Relaxed structures: Mg2ZnO3

Films of Mg2ZnO3 with (010) faces were cut to different thicknesses. Each has the bulk's composition, and bare surfaces. The in-plane lattice was held at the bulk's, and all atoms relaxed.

Mg2ZnO3 (Cmmm), relaxed in HSE06:
{"group": "Cmmm", "cell": {"a": 4.229, "b": 12.691, "c": 4.226}, "sites": [["Mg", "2b", 0, 0.5, 0], ["Mg", "2d", 0, 0, 0.5], ["Mg", "4j", 0, 0.3333, 0.5], ["O", "2a", 0, 0, 0], ["O", "2c", 0, 0.5, 0.5], ["O", "4i", 0, 0.3355, 0], ["O", "4j", 0, 0.1673, 0.5], ["Zn", "4i", 0, 0.1672, 0]]}

Mg2ZnO3 (Cmmm), relaxed in r2SCAN+rVV10:
{"group": "Cmmm", "cell": {"a": 4.218, "b": 12.659, "c": 4.215}, "sites": [["Mg", "2b", 0, 0.5, 0], ["Mg", "2d", 0, 0, 0.5], ["Mg", "4j", 0, 0.3332, 0.5], ["O", "2a", 0, 0, 0], ["O", "2c", 0, 0.5, 0.5], ["O", "4i", 0, 0.3354, 0], ["O", "4j", 0, 0.1673, 0.5], ["Zn", "4i", 0, 0.1673, 0]]}

The (010) surface of Mg2ZnO3 (Cmmm), 6.4 Å film, relaxed in HSE06:
12
Lattice="4.2258 0 0 0 4.2288 0 0 0 17.2519" pbc="T T F"
O 0 0 6.501
Mg 2.113 0 6.543
Zn 0 2.114 6.521
O 2.113 2.114 6.501
Mg 0 0 8.626
O 2.113 0 8.626
O 0 2.114 8.626
Mg 2.113 2.114 8.626
Mg 2.113 0 10.708
Zn 0 2.114 10.731
O 0 0 10.751
O 2.113 2.114 10.751

The (010) surface of Mg2ZnO3 (Cmmm), 6.4 Å film, relaxed in PBEsol:
12
Lattice="4.2305 0 0 0 4.2341 0 0 0 17.2519" pbc="T T F"
O 0 0 6.496
Mg 2.115 0 6.528
Zn 0 2.117 6.525
O 2.115 2.117 6.496
Mg 0 0 8.626
O 2.115 0 8.626
O 0 2.117 8.626
Mg 2.115 2.117 8.626
Mg 2.115 0 10.724
Zn 0 2.117 10.727
O 0 0 10.756
O 2.115 2.117 10.756

The (010) surface of Mg2ZnO3 (Cmmm), 6.4 Å film, relaxed in r2SCAN:
12
Lattice="4.2254 0 0 0 4.2285 0 0 0 17.2519" pbc="T T F"
O 0 0 6.502
Mg 2.113 0 6.534
Zn 0 2.114 6.523
O 2.113 2.114 6.502
Mg 0 0 8.626
O 2.113 0 8.626
O 0 2.114 8.626
Mg 2.113 2.114 8.626
Mg 2.113 0 10.718
Zn 0 2.114 10.729
O 0 0 10.75
O 2.113 2.114 10.75

The (010) surface of Mg2ZnO3 (Cmmm), 6.4 Å film, relaxed in r2SCAN+rVV10:
12
Lattice="4.2152 0 0 0 4.2179 0 0 0 17.2519" pbc="T T F"
O 0 0 6.504
Mg 2.108 0 6.534
Zn 0 2.109 6.525
O 2.108 2.109 6.504
Mg 0 0 8.626
O 2.108 0 8.626
O 0 2.109 8.626
Mg 2.108 2.109 8.626
O 0 0 10.748
Mg 2.108 0 10.718
Zn 0 2.109 10.727
O 2.108 2.109 10.748

The (010) surface of Mg2ZnO3 (Cmmm), 12.7 Å film, relaxed in HSE06:
24
Lattice="4.2258 0 0 0 4.2288 0 0 0 23.6029" pbc="T T F"
O 0 0 6.501
Mg 2.113 0 6.548
Zn 0 2.114 6.526
O 2.113 2.114 6.505
Mg 0 0 8.618
O 2.113 0 8.634
O 0 2.114 8.631
Mg 2.113 2.114 8.63
O 0 0 10.715
Mg 2.113 0 10.745
Zn 0 2.114 10.753
O 2.113 2.114 10.752
Zn 0 0 12.85
O 2.113 0 12.851
O 0 2.114 12.888
Mg 2.113 2.114 12.858
O 0 0 14.972
Mg 2.113 0 14.973
Mg 0 2.114 14.985
O 2.113 2.114 14.969
Zn 0 0 17.077
O 2.113 0 17.098
O 0 2.114 17.102
Mg 2.113 2.114 17.055

The (010) surface of Mg2ZnO3 (Cmmm), 12.7 Å film, relaxed in PBEsol:
24
Lattice="4.2305 0 0 0 4.2341 0 0 0 23.6029" pbc="T T F"
O 0 0 6.493
Mg 2.115 0 6.528
Zn 0 2.117 6.528
O 2.115 2.117 6.497
Mg 0 0 8.614
O 2.115 0 8.63
O 0 2.117 8.63
Mg 2.115 2.117 8.627
O 0 0 10.718
Mg 2.115 0 10.746
Zn 0 2.117 10.755
O 2.115 2.117 10.75
Zn 0 0 12.848
O 2.115 0 12.853
O 0 2.117 12.885
Mg 2.115 2.117 12.857
O 0 0 14.973
Mg 2.115 0 14.976
Mg 0 2.117 14.989
O 2.115 2.117 14.973
Zn 0 0 17.075
O 2.115 0 17.106
O 0 2.117 17.11
Mg 2.115 2.117 17.075

The (010) surface of Mg2ZnO3 (Cmmm), 12.7 Å film, relaxed in r2SCAN:
24
Lattice="4.2254 0 0 0 4.2285 0 0 0 23.6029" pbc="T T F"
O 0 0 6.502
Mg 2.113 0 6.537
Zn 0 2.114 6.528
O 2.113 2.114 6.506
Mg 0 0 8.618
O 2.113 0 8.633
O 0 2.114 8.632
Mg 2.113 2.114 8.631
O 0 0 10.716
Mg 2.113 0 10.746
Zn 0 2.114 10.754
O 2.113 2.114 10.752
Zn 0 0 12.848
O 2.113 0 12.851
O 0 2.114 12.887
Mg 2.113 2.114 12.857
O 0 0 14.971
Mg 2.113 0 14.972
Mg 0 2.114 14.985
O 2.113 2.114 14.97
Zn 0 0 17.075
O 2.113 0 17.097
O 0 2.114 17.101
Mg 2.113 2.114 17.066

The (010) surface of Mg2ZnO3 (Cmmm), 12.7 Å film, relaxed in r2SCAN+rVV10:
24
Lattice="4.2152 0 0 0 4.2179 0 0 0 23.6029" pbc="T T F"
O 0 0 6.511
Mg 2.108 0 6.543
Zn 0 2.109 6.537
O 2.108 2.109 6.516
Mg 0 0 8.625
O 2.108 0 8.639
O 0 2.109 8.638
Mg 2.108 2.109 8.637
O 0 0 10.718
Mg 2.108 0 10.748
Zn 0 2.109 10.757
O 2.108 2.109 10.755
Zn 0 0 12.846
O 2.108 0 12.848
O 0 2.109 12.885
Mg 2.108 2.109 12.855
O 0 0 14.965
Mg 2.108 0 14.965
Mg 0 2.109 14.978
O 2.108 2.109 14.963
Zn 0 0 17.065
O 2.108 0 17.087
O 0 2.109 17.091
Mg 2.108 2.109 17.059

The (010) surface of Mg2ZnO3 (Cmmm), 19.1 Å film, relaxed in HSE06:
36
Lattice="4.2258 0 0 0 4.2288 0 0 0 29.9539" pbc="T T F"
O 0 0 6.504
Zn 0 2.114 6.529
O 2.113 2.114 6.508
Mg 2.113 0 6.551
Mg 0 0 8.621
O 2.113 0 8.637
O 0 2.114 8.634
Mg 2.113 2.114 8.633
O 0 0 10.718
Mg 2.113 0 10.748
Zn 0 2.114 10.755
O 2.113 2.114 10.755
Zn 0 0 12.854
O 2.113 0 12.854
O 0 2.114 12.889
Mg 2.113 2.114 12.861
O 0 0 14.977
Mg 2.113 0 14.977
Mg 0 2.114 14.977
O 2.113 2.114 14.977
Zn 0 0 17.099
O 2.113 0 17.1
O 0 2.114 17.065
Mg 2.113 2.114 17.093
O 0 0 19.236
Mg 2.113 0 19.206
Zn 0 2.114 19.199
O 2.113 2.114 19.199
Mg 0 0 21.333
O 2.113 0 21.317
O 0 2.114 21.32
Mg 2.113 2.114 21.321
O 0 0 23.45
Mg 2.113 0 23.403
Zn 0 2.114 23.425
O 2.113 2.114 23.446

The (010) surface of Mg2ZnO3 (Cmmm), 19.1 Å film, relaxed in PBEsol:
36
Lattice="4.2305 0 0 0 4.2341 0 0 0 29.9539" pbc="T T F"
O 0 0 6.493
Mg 2.115 0 6.528
Zn 0 2.117 6.528
O 2.115 2.117 6.497
Mg 0 0 8.614
O 2.115 0 8.63
O 0 2.117 8.63
Mg 2.115 2.117 8.627
O 0 0 10.718
Mg 2.115 0 10.747
Zn 0 2.117 10.754
O 2.115 2.117 10.75
Zn 0 0 12.85
O 2.115 0 12.853
O 0 2.117 12.883
Mg 2.115 2.117 12.856
O 0 0 14.977
Mg 2.115 0 14.977
Mg 0 2.117 14.977
O 2.115 2.117 14.977
Zn 0 0 17.104
O 2.115 0 17.1
O 0 2.117 17.071
Mg 2.115 2.117 17.097
O 0 0 19.236
Mg 2.115 0 19.207
Zn 0 2.117 19.2
O 2.115 2.117 19.204
Mg 0 0 21.34
O 2.115 0 21.324
O 0 2.117 21.324
Mg 2.115 2.117 21.327
Mg 2.115 0 23.426
Zn 0 2.117 23.426
O 0 0 23.461
O 2.115 2.117 23.456

The (010) surface of Mg2ZnO3 (Cmmm), 19.1 Å film, relaxed in r2SCAN:
36
Lattice="4.2254 0 0 0 4.2285 0 0 0 29.9539" pbc="T T F"
O 0 0 6.506
Mg 2.113 0 6.54
Zn 0 2.114 6.531
O 2.113 2.114 6.51
Mg 0 0 8.622
O 2.113 0 8.636
O 0 2.114 8.635
Mg 2.113 2.114 8.634
O 0 0 10.719
Mg 2.113 0 10.749
Zn 0 2.114 10.757
O 2.113 2.114 10.755
Zn 0 0 12.853
O 2.113 0 12.855
O 0 2.114 12.888
Mg 2.113 2.114 12.86
O 0 0 14.977
Mg 2.113 0 14.977
Mg 0 2.114 14.977
O 2.113 2.114 14.977
Zn 0 0 17.101
O 2.113 0 17.099
O 0 2.114 17.066
Mg 2.113 2.114 17.093
O 0 0 19.235
Mg 2.113 0 19.205
Zn 0 2.114 19.197
O 2.113 2.114 19.199
Mg 0 0 21.332
O 2.113 0 21.318
O 0 2.114 21.319
Mg 2.113 2.114 21.32
O 0 0 23.448
Mg 2.113 0 23.414
Zn 0 2.114 23.423
O 2.113 2.114 23.444

The (010) surface of Mg2ZnO3 (Cmmm), 19.1 Å film, relaxed in r2SCAN+rVV10:
36
Lattice="4.2152 0 0 0 4.2179 0 0 0 29.9539" pbc="T T F"
O 0 0 6.522
Zn 0 2.109 6.548
O 2.108 2.109 6.526
Mg 2.108 0 6.554
Mg 0 0 8.636
O 0 2.109 8.649
Mg 2.108 2.109 8.648
O 2.108 0 8.65
O 0 0 10.729
Mg 2.108 0 10.759
Zn 0 2.109 10.767
O 2.108 2.109 10.765
Zn 0 0 12.858
O 2.108 0 12.859
O 0 2.109 12.893
Mg 2.108 2.109 12.865
O 0 0 14.977
Mg 2.108 0 14.977
Mg 0 2.109 14.977
O 2.108 2.109 14.977
Zn 0 0 17.096
O 2.108 0 17.095
O 0 2.109 17.061
Mg 2.108 2.109 17.089
O 0 0 19.225
Mg 2.108 0 19.195
Zn 0 2.109 19.187
O 2.108 2.109 19.189
Mg 0 0 21.318
O 2.108 0 21.304
O 0 2.109 21.305
Mg 2.108 2.109 21.306
O 0 0 23.432
Mg 2.108 0 23.4
Zn 0 2.109 23.406
O 2.108 2.109 23.428
